Relaxed structures: CsReO4

In CsReO4, every O atom was replaced by S or Se. Each began in the structure of CsReO4, and the atoms and the lattice relaxed within its symmetry.

CsReO4 (I41/amd), relaxed in PBE (VASP) (doubtful):
{"group": "I4_1/amd", "origin": 2, "cell": {"a": 6.119, "c": 14.894}, "sites": [["Cs", "4a", 0, 0.25, 0.875], ["O", "16h", 0, 0.0145, 0.3075], ["Re", "4b", 0, 0.25, 0.375]]}
